Relaxed structures: SrAgO2

In SrAgO2, every Ag atom was replaced by Cu or Au. Each began in the structure of SrAgO2, and the atoms and the lattice relaxed within its symmetry.

SrAgO2 (Cmmm), relaxed in PBEsol (VASP):
{"group": "Cmmm", "cell": {"a": 7.182, "b": 9.909, "c": 3.372}, "sites": [["Ag", "2a", 0, 0, 0], ["Ag", "2b", 0, 0.5, 0], ["O", "4h", 0.1783, 0, 0.5], ["O", "4i", 0, 0.292, 0], ["Sr", "4f", 0.25, 0.25, 0.5]]}

SrCuO2 (Cmmm), unstable to distortion according to a learned potential, relaxed in PBEsol (VASP):
{"group": "Cmmm", "cell": {"a": 7.315, "b": 9.572, "c": 3.181}, "sites": [["Cu", "2a", 0, 0, 0], ["Cu", "2b", 0, 0.5, 0], ["O", "4h", 0.1584, 0, 0.5], ["O", "4i", 0, 0.309, 0], ["Sr", "4f", 0.25, 0.25, 0.5]]}

SrAuO2 (Cmmm), relaxed in PBEsol (VASP):
{"group": "Cmmm", "cell": {"a": 7.387, "b": 9.896, "c": 3.348}, "sites": [["Au", "2a", 0, 0, 0], ["Au", "2b", 0, 0.5, 0], ["O", "4h", 0.1666, 0, 0.5], ["O", "4i", 0, 0.2943, 0], ["Sr", "4f", 0.25, 0.25, 0.5]]}

SrCuO2 (Cmmm), held on the lattice of SrAgO2, relaxed in r2SCAN (VASP):
{"group": "Cmmm", "cell": {"a": 7.225, "b": 9.989, "c": 3.392}, "sites": [["Cu", "2a", 0, 0, 0], ["Cu", "2b", 0, 0.5, 0], ["O", "4h", 0.1603, 0, 0.5], ["O", "4i", 0, 0.3134, 0], ["Sr", "4f", 0.25, 0.25, 0.5]]}

SrCuO2 (Cmmm), held on the lattice of SrAgO2, relaxed in PBEsol (VASP):
{"group": "Cmmm", "cell": {"a": 7.182, "b": 9.909, "c": 3.372}, "sites": [["Cu", "2a", 0, 0, 0], ["Cu", "2b", 0, 0.5, 0], ["O", "4h", 0.159, 0, 0.5], ["O", "4i", 0, 0.3132, 0], ["Sr", "4f", 0.25, 0.25, 0.5]]}
